Crystal record: SrSiP2 (P3m1)

SrSiP2 was modelled from PbSiN2 (P3m1; itself made from GaN by substitution) by replacing Pb by Ge, then replacing N by P, then replacing Ge by Sr.

Method
The geometry is from rVV10 (our DFT code, 420 eV cutoff) under symmetry constraints. Values from r2SCAN+rVV10 (our DFT code) and LDA (GPAW) follow a separate relaxation.

Computing times, on virtual CPUs of a shared Intel Xeon (Granite Rapids) server
Method | k-points | One run
rVV10 (our DFT code) | 12×12×5 | 14 s on 1 CPU
LDA (GPAW) | 12×12×5 | not given
r2SCAN+rVV10 (our DFT code) | 12×12×5 | 37 s on 1 CPU
HSE06 (our DFT code) | 7×7×3 | 2.3 min on 1 CPU
One run is the wall time to compute the 4-atom cell from scratch, at fixed geometry with those k-points, plus any analysis of its bands, orbitals and charges, which differs between methods.

A machine-learned potential finds that this structure, once disturbed, distorts and gains at least 122 meV per atom. The density of states is a broadened average over interpolated bands, and can be 20% or more from the value at the Fermi level itself. The orbitals' densities at the program's own Fermi level add up to more than the rVV10 density of states. Two such values in three are over 10% too low, and some by half. The formation energy's elemental references include orthorhombic P. The Fermi velocity is from interpolated bands, which at times puts it 10 to 20% too low. The geometry comes from the rVV10 functional, which tends to make lattice constants too large, by up to about 3%.

Structure
{"space_group": "P3m1 (No. 156)", "abc_angstrom": [4.025, 4.025, 7.761], "angles": [90, 90, 120], "sites": [["P", "1b", 0.3333, 0.6667, 0.9094], ["P", "1a", 0, 0, 0.3045], ["Si", "1a", 0, 0, 0.0293], ["Sr", "1b", 0.3333, 0.6667, 0.5068]]}

Properties
Property | Method and value
Formation energy (eV/atom) | rVV10 gives −0.204, r2SCAN+rVV10 gives −0.237, LDA gives −0.173
Volume per atom (Å³) | rVV10 gives 27.22, r2SCAN+rVV10 gives 26.14, LDA gives 25.23
Density of states at E_F (states/eV per atom) | rVV10 gives 0.26, r2SCAN+rVV10 gives 0.11, LDA gives 0.27
Highest phonon at Γ (cm⁻¹) | rVV10 gives 538
Mean Fermi velocity (10⁵ m/s) | rVV10 gives 1.9, LDA gives 2.0

It has no band gap in rVV10, and the states at the Fermi level are mainly P p.

Stability
At 0 K, rVV10 finds it unstable, with imaginary vibration at the zone centre (down to 30i cm⁻¹).